Monoclinic PbNi3Hf4O12 from first principles

The starting structure is that of SrCa3Hf4O12 (Pm), with Ca replaced by Ni, and Sr replaced by Pb. With Hf_pv and the usual pseudopotentials for O and N, hafnium's oxides and nitrides have formation energies up to about 0.1 eV per atom more negative than with more precise ones.

Method
VASP relaxed the atoms and the lattice in PBE+U, with PBE PAW potentials (O, Ni_pv, Hf_pv, Pb_d), a 520 eV cutoff, Gaussian smearing of 0.05 eV, U = 6.2 eV on Ni d and 4×3×4 k-points along the computed cell's own vectors. r2SCAN was run once at that geometry, with no U, from the same starting spins. The spins are collinear and spin–orbit coupling is left out, so no moment has an orbital part. An atom's moment is the part within a sphere round it, so the atoms' moments needn't add up to the cell's. In a test, such moments on V to Ni lay typically 0.2 to 0.4 μB from measured ordered moments. In a test, a search of spin orders like the one below ended with antiparallel spins for three in four known antiferromagnets, and with parallel ones for seven in eight ferromagnets.

Computing times, on virtual CPUs of a shared Intel Xeon server
Method | k-points | Work | Runs | Total CPU time
PBE+U (VASP) | 4×3×4 | 1 cell of 20 atoms, relaxed | 7 | 9 h
r2SCAN (VASP) | 4×3×4 | 1 cell of 20 atoms, fixed geometry | 1 | 5 h
A total includes any relaxation, mostly from another method's geometry, and further runs for band edges, spin states, other properties or references, whose cells and meshes can differ.

The PBE+U formation energy is against the pure elements, each relaxed by the same method but with no U on Ni. It includes the fitted corrections of Wang et al. (2021) that the Materials Project uses: −0.687 eV for each O and −2.541 eV for each Ni. In a test on known compounds, such values lay typically 0.05 eV per atom from measured enthalpies, and over 0.18 in one case of ten. It doesn't show whether the crystal is stable against other compounds.

Structure
The crystal is monoclinic, Pm (No. 6), with a = 5.445 Å, b = 7.940 Å, c = 5.616 Å, β = 90.4°. These and the sites are of the conventional cell, and the computed one has 20 atoms.

Element | Site | Position | Spin moment in PBE+U (μB) | Spin moment in r2SCAN (μB)
O | 1b | 0.6187, 1/2, 0.0077 | −0.03 | −0.05
O | 1b | 0.9723, 1/2, 0.5986 | 0.00 | −0.01
O | 1a | 0.3665, 0, 0.0069 | 0.03 | 0.05
O | 1a | 0.1014, 0, 0.4027 | 0.05 | 0.09
O | 2c | 0.1759, 0.3242, 0.1822 | −0.03 | −0.05
O | 2c | 0.3332, 0.2366, 0.6707 | 0.02 | 0.04
O | 2c | 0.8290, 0.1774, 0.8260 | 0.02 | 0.05
O | 2c | 0.6726, 0.1872, 0.3222 | 0.03 | 0.06
Ni | 1b | 0.9925, 1/2, 0.9886 | −1.80 | −1.67
Ni | 1a | 0.4693, 0, 0.4950 | 1.79 | 1.68
Ni | 1a | 0.0001, 0, 0.0317 | 1.80 | 1.68
Hf | 2c | 0.9937, 0.2406, 0.5060 | 0.00 | 0.00
Hf | 2c | 0.5007, 0.2388, 0.9969 | 0.00 | 0.00
Pb | 1b | 0.4690, 1/2, 0.4607 | 0.00 | 0.00

Results
Net spin moment of the 20-atom cell: PBE+U gives 2.00 μB, r2SCAN gives 2.00 μB
Formation energy: PBE+U gives −2.785 eV/atom
Volume: PBE+U gives 12.14 Å³ per atom

In PBE+U the state given has antiparallel spins that don't cancel, and a gap at the computed k-points. Its spins started with sizes of 3 μB on Ni. The crystal was first relaxed from a start with parallel spins, and two other patterns of signs were then tried at that geometry. The lower lay 1 meV per atom of Ni below the first state, so it was relaxed in its turn and is the one given. The first had parallel spins, with a net moment of 6.00 μB for this cell. So small a difference leaves the true order open. The relaxation kept the symmetry of the atoms and their starting spins. Any distortions of under 0.02 Å were then averaged out.